Relaxed structures: LaCuSnS3

Biaxial strain was applied to LaCuSnS3 in the (001) plane. Positive strain is tensile. Indices refer to the conventional cell of the ordered crystal (P21/m). The atoms and the rest of the lattice relaxed, so that the only stress is the imposed one.

LaCuSnS3 (P21/m), relaxed in vdW-DF-cx (SIESTA):
{"group": "P2_1/m", "cell": {"a": 4.023, "b": 10.79, "c": 6.582, "beta": 107.71}, "sites": [["Cu", "2e", 0.481, 0.75, 0.9354], ["La", "2a", 0, 0, 0], ["S", "2e", 0.0797, 0.75, 0.1528], ["S", "4f", 0.3547, 0.5792, 0.7039], ["Sn", "2e", 0.1895, 0.25, 0.4888]]}

LaCuSnS3 (P21/m), -2% biaxial strain in the (001) plane, relaxed in PBEsol (our DFT code):
{"group": "P2_1/m", "cell": {"a": 3.954, "b": 10.562, "c": 6.71, "beta": 107.11}, "sites": [["Cu", "2e", 0.4621, 0.75, 0.9444], ["La", "2a", 0, 0, 0], ["S", "2e", 0.078, 0.75, 0.1537], ["S", "4f", 0.3525, 0.5825, 0.7132], ["Sn", "2e", 0.3444, 0.25, 0.4879]]}

LaCuSnS3 (P21/m), -2% biaxial strain in the (001) plane, relaxed in r2SCAN (our DFT code) (doubtful: it relaxed to a cell whose proportions differ from the given one's by over 8%):
{"group": "P2_1/m", "cell": {"a": 4.295, "b": 10.718, "c": 6.62, "beta": 105.72}, "sites": [["Cu", "2e", 0.3719, 0.75, 0.9161], ["La", "2a", 0, 0, 0], ["S", "2e", 0.0997, 0.75, 0.1658], ["S", "4f", 0.3813, 0.5762, 0.7235], ["Sn", "2e", 0.4026, 0.25, 0.4945]]}

LaCuSnS3 (P21/m), -1% biaxial strain in the (001) plane, relaxed in PBEsol (our DFT code):
{"group": "P2_1/m", "cell": {"a": 3.995, "b": 10.67, "c": 6.656, "beta": 107.41}, "sites": [["Cu", "2e", 0.4597, 0.75, 0.9444], ["La", "2a", 0, 0, 0], ["S", "2e", 0.076, 0.75, 0.1521], ["S", "4f", 0.3532, 0.5826, 0.7142], ["Sn", "2e", 0.3559, 0.25, 0.4878]]}

LaCuSnS3 (P21/m), -1% biaxial strain in the (001) plane, relaxed in vdW-DF-cx (SIESTA):
{"group": "P2_1/m", "cell": {"a": 3.983, "b": 10.682, "c": 6.644, "beta": 107.37}, "sites": [["Cu", "2e", 0.4752, 0.75, 0.9365], ["La", "2a", 0, 0, 0], ["S", "2e", 0.0789, 0.75, 0.1548], ["S", "4f", 0.3537, 0.5793, 0.7036], ["Sn", "2e", 0.2147, 0.25, 0.4892]]}

LaCuSnS3 (P21/m), +1% biaxial strain in the (001) plane, relaxed in PBEsol (our DFT code) (doubtful):
{"group": "P2_1/m", "cell": {"a": 4.075, "b": 10.885, "c": 6.535, "beta": 108.02}, "sites": [["Cu", "2e", 0.4517, 0.75, 0.943], ["La", "2a", 0, 0, 0], ["S", "2e", 0.0714, 0.75, 0.149], ["S", "4f", 0.3549, 0.5824, 0.7156], ["Sn", "2e", 0.3733, 0.25, 0.4873]]}

LaCuSnS3 (P21/m), +1% biaxial strain in the (001) plane, relaxed in vdW-DF-cx (SIESTA):
{"group": "P2_1/m", "cell": {"a": 4.063, "b": 10.898, "c": 6.509, "beta": 108.14}, "sites": [["Cu", "2e", 0.4826, 0.75, 0.9342], ["La", "2a", 0, 0, 0], ["S", "2e", 0.079, 0.75, 0.1509], ["S", "4f", 0.3541, 0.5793, 0.7036], ["Sn", "2e", 0.1803, 0.25, 0.4889]]}

LaCuSnS3 (P21/m), +2% biaxial strain in the (001) plane, relaxed in PBEsol (our DFT code):
{"group": "P2_1/m", "cell": {"a": 4.116, "b": 10.993, "c": 6.468, "beta": 108.34}, "sites": [["Cu", "2e", 0.4451, 0.75, 0.9409], ["La", "2a", 0, 0, 0], ["S", "2e", 0.0686, 0.75, 0.1473], ["S", "4f", 0.3558, 0.5822, 0.7158], ["Sn", "2e", 0.3799, 0.25, 0.4872]]}

LaCuSnS3 (P21/m), +2% biaxial strain in the (001) plane, relaxed in vdW-DF-cx (SIESTA):
{"group": "P2_1/m", "cell": {"a": 4.103, "b": 11.006, "c": 6.444, "beta": 108.52}, "sites": [["Cu", "2e", 0.4916, 0.75, 0.9315], ["La", "2a", 0, 0, 0], ["S", "2e", 0.0821, 0.75, 0.1484], ["S", "4f", 0.3541, 0.5789, 0.7034], ["Sn", "2e", 0.1632, 0.25, 0.4889]]}

LaCuSnS3 (P21/m), +2% biaxial strain in the (001) plane, other dimensions held, relaxed in PBEsol (our DFT code):
{"group": "P2_1/m", "cell": {"a": 4.116, "b": 10.993, "c": 6.61, "beta": 108.04}, "sites": [["Cu", "2e", 0.4524, 0.75, 0.9474], ["La", "2a", 0, 0, 0], ["S", "2e", 0.0722, 0.75, 0.1493], ["S", "4f", 0.3579, 0.5835, 0.7222], ["Sn", "2e", 0.3909, 0.25, 0.4851]]}

LaCuSnS3 (P21/m), +2% biaxial strain in the (001) plane, other dimensions held, relaxed in vdW-DF-cx (SIESTA):
{"group": "P2_1/m", "cell": {"a": 4.103, "b": 11.006, "c": 6.594, "beta": 108.04}, "sites": [["Cu", "2e", 0.4934, 0.75, 0.9373], ["La", "2a", 0, 0, 0], ["S", "2e", 0.0808, 0.75, 0.1503], ["S", "4f", 0.3583, 0.5799, 0.7101], ["Sn", "2e", 0.1444, 0.25, 0.4873]]}
